Ag2TlCrF6 (P4/mnc)

The starting structure is that of ScTl3F6 (P4/mnc), with Sc replaced by Cr, and the Tl on one of its sites replaced by Ag.

Method
VASP relaxed the atoms and the lattice in PBE+U, with PBE PAW potentials (F, Cr_pv, Ag, Tl_d), a 520 eV cutoff, Gaussian smearing of 0.05 eV, U = 3.7 eV on Cr d and 4×4×3 k-points along the computed cell's own vectors. r2SCAN was run once at that geometry, with no U, from the same starting spins. Its potential for Cr has the 3p shell in the core. The spins are collinear and spin–orbit coupling is left out, so no moment has an orbital part. An atom's moment is the part within a sphere round it, so the atoms' moments needn't add up to the cell's. In a test, such moments on V to Ni lay typically 0.2 to 0.4 μB from measured ordered moments. In a test, a search of spin orders like the one below ended with antiparallel spins for three in four known antiferromagnets, and with parallel ones for seven in eight ferromagnets.

Computing times, on virtual CPUs of a shared server
Method | k-points | Work | Runs | Total CPU time
PBE+U (VASP) | 4×4×3 | 1 cell of 20 atoms, relaxed | 3 | 70 min
r2SCAN (VASP) | 4×4×3 | 1 cell of 20 atoms, fixed geometry | 1 | 1.7 h
A total includes any relaxation, mostly from another method's geometry, and further runs for band edges, spin states, other properties or references, whose cells and meshes can differ.

A machine-learned potential finds that the relaxed structure, once disturbed, distorts and gains about 49 meV per atom or more. The PBE+U formation energy is against the pure elements, each relaxed by the same method but with no U on Cr. It includes the fitted corrections of Wang et al. (2021) that the Materials Project uses: −0.462 eV for each F and −1.999 eV for each Cr. In a test on known compounds, such values lay typically 0.05 eV per atom from measured enthalpies, and over 0.18 in one case of ten. It doesn't show whether the crystal is stable against other compounds.

Structure
The crystal is tetragonal (P4/mnc). Its 20-atom cell in extended XYZ format, in Å:
20
Lattice="6.1361 0 0 0 6.1361 0 0 0 8.8476" pbc="T T T"
F 0.561 1.874 0
F 5.575 4.262 0
F 4.262 0.561 0
F 2.507 4.942 4.424
F 1.874 5.575 0
F 3.629 1.194 4.424
F 4.942 3.629 4.424
F 1.194 2.507 4.424
F 0 0 1.923
F 0 0 6.925
F 3.068 3.068 2.501
F 3.068 3.068 6.347
Cr 0 0 0
Cr 3.068 3.068 4.424
Ag 0 3.068 2.212
Ag 0 3.068 6.636
Ag 3.068 0 2.212
Ag 3.068 0 6.636
Tl 0 0 4.424
Tl 3.068 3.068 0

Spin moments in μB, in the same order of atoms:
PBE+U: 0.00 0.00 0.00 0.00 0.00 0.00 0.00 0.00 0.00 0.00 0.00 0.00 2.92 2.92 0.00 0.00 0.00 0.00 0.00 0.00
r2SCAN: 0.00 0.00 0.00 0.00 0.00 0.00 0.00 0.00 0.01 0.01 0.01 0.01 2.87 2.87 0.00 0.00 0.00 0.00 0.00 0.00

Results
Property | Method and value
Net spin moment of the 20-atom cell | PBE+U gives 6.00 μB, r2SCAN gives 6.00 μB
Formation energy | PBE+U gives −2.089 eV/atom
Volume | PBE+U gives 16.66 Å³ per atom

In PBE+U the state given has parallel spins, and a gap at the computed k-points. Its spins started with sizes of 4 μB on Cr. The crystal was first relaxed from a start with parallel spins, and one other pattern of signs was then tried at that geometry. The first state is the one given. The other had antiparallel spins that cancel, and lay within 1 meV per atom of Cr of it, above or below. So small a difference leaves the true order open. The relaxation kept the symmetry of the atoms and their starting spins. Any distortions of under 0.02 Å were then averaged out.